Computed properties of AgCu2Al4 (I4/mmm)

This crystal was derived from RhCu2Al4 (I4/mmm) by replacing Rh by Ag.

How was it computed?
The geometry is from r2SCAN (our DFT code, 500 eV cutoff) under symmetry constraints. Values from PBEsol (our DFT code), the machine-learned potential MACE-MPA-0 and LDA (VASP) follow a separate relaxation.

Computing times, on virtual CPUs of a shared Intel Xeon server
Method | k-points | One run
r2SCAN (our DFT code) | 8×8×8 | 57 s on 1 CPU
PBEsol (our DFT code) | 8×8×8 | 31 s on 1 CPU
LDA (VASP) | 8×8×8 | not given
MS1 (VASP) | 8×8×8 | not given
rSCAN (GPAW) | 8×8×8 | not given
HSE06 (our DFT code) | 7×7×7 | 57 s on 4 CPUs
MACE-MPA-0 | n/a | under 1 s on 1 CPU
One run is the wall time to compute the 7-atom cell from scratch, at fixed geometry with those k-points, plus any analysis of its bands, orbitals and charges, which differs between methods.

A machine-learned potential finds that this structure, once disturbed, distorts and gains at least 11 meV per atom. The density of states is a broadened average over interpolated bands, and can be 20% or more from the value at the Fermi level itself.

Where are the atoms?
The crystal is tetragonal (I4/mmm). Its primitive cell in POSCAR format:
AgCu2Al4
1.0
-3.0527 3.0527 2.8885
3.0527 -3.0527 2.8885
3.0527 3.0527 -2.8885
Al Cu Ag
4 2 1
Direct
0.5 0.5 0.5
0.5 0 0
0 0 0.5
0 0.5 0
0.5 0 0.5
0 0.5 0.5
0 0 0

What does the calculation predict?
Property | r2SCAN | PBEsol | MACE-MPA-0 | LDA
Formation energy (eV/atom) | −0.019 | −0.035 | 0.011 | −0.051
Volume per atom (Å³) | 15.38 | 15.32 | 16.21 | 14.94
Bulk modulus (GPa) | n/a | 105 | 88 | n/a
Density of states at E_F (states/eV per atom) | 0.28 | 0.31 | n/a | 0.30
Highest phonon at Γ (cm⁻¹) | n/a | 360 | 342 | n/a

It has no band gap in r2SCAN, and the states at the Fermi level are mainly Al p and Al s. It has none in HSE06 either.

What is known of its stability?
At 0 K, PBEsol finds it unstable, with imaginary vibration at the zone centre (down to 48i cm⁻¹).